Relaxed structures: WMo3P6As2

In WMo3P6As2, a fraction x of the As atoms was replaced by Sb. Every composition used one cell of 12 atoms with 2 of these sites, and the atoms and the lattice relaxed.

WMo3P6As2 (Cm), relaxed in PBEsol (our DFT code):
{"group": "Cm", "cell": {"a": 11.3, "b": 3.153, "c": 10.059, "beta": 90.91}, "sites": [["As", "2a", 0.2949, 0, 0.6488], ["As", "2a", 0.295, 0, 0.1491], ["Mo", "2a", 0.0912, 0, 0.2514], ["Mo", "2a", 0.4096, 0.5, 0.9966], ["Mo", "2a", 0.4097, 0.5, 0.4968], ["P", "2a", 0.0687, 0.5, 0.0598], ["P", "2a", 0.0698, 0.5, 0.5594], ["P", "2a", 0.2007, 0.5, 0.9015], ["P", "2a", 0.2014, 0.5, 0.4013], ["P", "2a", 0.4338, 0, 0.8128], ["P", "2a", 0.4342, 0, 0.3132], ["W", "2a", 0.0909, 0, 0.7512]]}

WMo3P6As2 (Cm), relaxed in GAM (VASP):
{"group": "Cm", "cell": {"a": 11.304, "b": 3.11, "c": 9.832, "beta": 91.66}, "sites": [["As", "2a", 0.2934, 0, 0.6504], ["As", "2a", 0.2944, 0, 0.1511], ["Mo", "2a", 0.0886, 0, 0.2528], ["Mo", "2a", 0.4127, 0.5, 0.4976], ["Mo", "2a", 0.4128, 0.5, 0.9967], ["P", "2a", 0.0695, 0.5, 0.0552], ["P", "2a", 0.0705, 0.5, 0.5556], ["P", "2a", 0.1998, 0.5, 0.9027], ["P", "2a", 0.2001, 0.5, 0.4028], ["P", "2a", 0.4344, 0, 0.8119], ["P", "2a", 0.4356, 0, 0.3126], ["W", "2a", 0.0883, 0, 0.7528]]}

WMo3P6As2 (Cm), relaxed in HSE06 (our DFT code):
{"group": "Cm", "cell": {"a": 11.295, "b": 3.157, "c": 10.074, "beta": 90.81}, "sites": [["As", "2a", 0.2965, 0, 0.6496], ["As", "2a", 0.2967, 0, 0.1498], ["Mo", "2a", 0.0914, 0, 0.2509], ["Mo", "2a", 0.4094, 0.5, 0.4966], ["Mo", "2a", 0.4096, 0.5, 0.9965], ["P", "2a", 0.068, 0.5, 0.0595], ["P", "2a", 0.0691, 0.5, 0.559], ["P", "2a", 0.1992, 0.5, 0.9018], ["P", "2a", 0.1997, 0.5, 0.4013], ["P", "2a", 0.4344, 0, 0.8128], ["P", "2a", 0.4348, 0, 0.3133], ["W", "2a", 0.0912, 0, 0.7507]]}

WMo3P6As2 (Cm), relaxed in HSE12s (our DFT code):
{"group": "Cm", "cell": {"a": 11.269, "b": 3.154, "c": 10.056, "beta": 90.8}, "sites": [["As", "2a", 0.2967, 0, 0.6497], ["As", "2a", 0.2971, 0, 0.15], ["Mo", "2a", 0.0913, 0, 0.2507], ["Mo", "2a", 0.4095, 0.5, 0.4965], ["Mo", "2a", 0.4096, 0.5, 0.9964], ["P", "2a", 0.0679, 0.5, 0.0596], ["P", "2a", 0.069, 0.5, 0.559], ["P", "2a", 0.1989, 0.5, 0.9019], ["P", "2a", 0.1994, 0.5, 0.4013], ["P", "2a", 0.4344, 0, 0.8129], ["P", "2a", 0.435, 0, 0.3134], ["W", "2a", 0.0911, 0, 0.7505]]}

WMo3P6SbAs (Cm), relaxed in PBEsol (our DFT code):
{"group": "Cm", "cell": {"a": 11.444, "b": 3.173, "c": 10.22, "beta": 91.61}, "sites": [["As", "2a", 0.2947, 0, 0.6496], ["Mo", "2a", 0.0853, 0, 0.2547], ["Mo", "2a", 0.4094, 0.5, 0.5016], ["Mo", "2a", 0.4151, 0.5, 0.9863], ["P", "2a", 0.0681, 0.5, 0.0576], ["P", "2a", 0.0696, 0.5, 0.5613], ["P", "2a", 0.1976, 0.5, 0.4037], ["P", "2a", 0.201, 0.5, 0.8986], ["P", "2a", 0.4366, 0, 0.3245], ["P", "2a", 0.4372, 0, 0.8084], ["Sb", "2a", 0.2927, 0, 0.1465], ["W", "2a", 0.0928, 0, 0.7492]]}

WMo3P6SbAs (Cm), relaxed in GAM (VASP):
{"group": "Cm", "cell": {"a": 11.449, "b": 3.128, "c": 9.992, "beta": 92.4}, "sites": [["As", "2a", 0.2934, 0, 0.6517], ["Mo", "2a", 0.0821, 0, 0.2548], ["Mo", "2a", 0.4131, 0.5, 0.5031], ["Mo", "2a", 0.4181, 0.5, 0.9863], ["P", "2a", 0.0701, 0.5, 0.0521], ["P", "2a", 0.0701, 0.5, 0.5575], ["P", "2a", 0.1942, 0.5, 0.4031], ["P", "2a", 0.2001, 0.5, 0.9011], ["P", "2a", 0.4381, 0, 0.3257], ["P", "2a", 0.4384, 0, 0.8068], ["Sb", "2a", 0.2916, 0, 0.149], ["W", "2a", 0.0907, 0, 0.7509]]}

WMo3P6SbAs (Cm), relaxed in HSE06 (our DFT code):
{"group": "Cm", "cell": {"a": 11.447, "b": 3.176, "c": 10.231, "beta": 91.45}, "sites": [["As", "2a", 0.2965, 0, 0.6505], ["Mo", "2a", 0.0857, 0, 0.2542], ["Mo", "2a", 0.4094, 0.5, 0.5013], ["Mo", "2a", 0.4148, 0.5, 0.9865], ["P", "2a", 0.0673, 0.5, 0.0567], ["P", "2a", 0.0692, 0.5, 0.561], ["P", "2a", 0.1958, 0.5, 0.4036], ["P", "2a", 0.1994, 0.5, 0.8988], ["P", "2a", 0.4371, 0, 0.3243], ["P", "2a", 0.4377, 0, 0.8087], ["Sb", "2a", 0.294, 0, 0.1475], ["W", "2a", 0.0932, 0, 0.7487]]}

WMo3P6SbAs (Cm), relaxed in HSE12s (our DFT code):
{"group": "Cm", "cell": {"a": 11.422, "b": 3.174, "c": 10.212, "beta": 91.43}, "sites": [["As", "2a", 0.2968, 0, 0.6507], ["Mo", "2a", 0.0856, 0, 0.254], ["Mo", "2a", 0.4095, 0.5, 0.5012], ["Mo", "2a", 0.4149, 0.5, 0.9864], ["P", "2a", 0.0672, 0.5, 0.0568], ["P", "2a", 0.0691, 0.5, 0.5611], ["P", "2a", 0.1954, 0.5, 0.4036], ["P", "2a", 0.1991, 0.5, 0.8989], ["P", "2a", 0.4373, 0, 0.3244], ["P", "2a", 0.4378, 0, 0.8089], ["Sb", "2a", 0.2942, 0, 0.1476], ["W", "2a", 0.0931, 0, 0.7485]]}

WMo3P6Sb2 (Cm), relaxed in PBEsol (our DFT code):
{"group": "Cm", "cell": {"a": 11.638, "b": 3.192, "c": 10.345, "beta": 92.27}, "sites": [["Mo", "2a", 0.0873, 0, 0.2526], ["Mo", "2a", 0.4152, 0.5, 0.9917], ["Mo", "2a", 0.4155, 0.5, 0.492], ["P", "2a", 0.0678, 0.5, 0.0595], ["P", "2a", 0.0688, 0.5, 0.5596], ["P", "2a", 0.1965, 0.5, 0.9008], ["P", "2a", 0.1972, 0.5, 0.4012], ["P", "2a", 0.44, 0, 0.8187], ["P", "2a", 0.4406, 0, 0.3194], ["Sb", "2a", 0.2921, 0, 0.1474], ["Sb", "2a", 0.2922, 0, 0.6467], ["W", "2a", 0.0869, 0, 0.7523]]}

WMo3P6Sb2 (Cm), relaxed in GAM (VASP):
{"group": "Cm", "cell": {"a": 11.656, "b": 3.145, "c": 10.113, "beta": 93.08}, "sites": [["Mo", "2a", 0.0846, 0, 0.2531], ["Mo", "2a", 0.419, 0.5, 0.9924], ["Mo", "2a", 0.4191, 0.5, 0.4935], ["P", "2a", 0.0696, 0.5, 0.0537], ["P", "2a", 0.0703, 0.5, 0.5552], ["P", "2a", 0.1938, 0.5, 0.901], ["P", "2a", 0.1939, 0.5, 0.4021], ["P", "2a", 0.4412, 0, 0.8189], ["P", "2a", 0.4427, 0, 0.3202], ["Sb", "2a", 0.2904, 0, 0.6491], ["Sb", "2a", 0.2913, 0, 0.1503], ["W", "2a", 0.0841, 0, 0.7526]]}

WMo3P6Sb2 (Cm), relaxed in HSE06 (our DFT code):
{"group": "Cm", "cell": {"a": 11.65, "b": 3.194, "c": 10.358, "beta": 92.0}, "sites": [["Mo", "2a", 0.0876, 0, 0.2522], ["Mo", "2a", 0.4154, 0.5, 0.9919], ["Mo", "2a", 0.4154, 0.5, 0.4919], ["P", "2a", 0.0671, 0.5, 0.0589], ["P", "2a", 0.0681, 0.5, 0.5589], ["P", "2a", 0.1948, 0.5, 0.9007], ["P", "2a", 0.1951, 0.5, 0.401], ["P", "2a", 0.4405, 0, 0.8188], ["P", "2a", 0.4409, 0, 0.3196], ["Sb", "2a", 0.2937, 0, 0.1485], ["Sb", "2a", 0.2938, 0, 0.6479], ["W", "2a", 0.0875, 0, 0.7518]]}
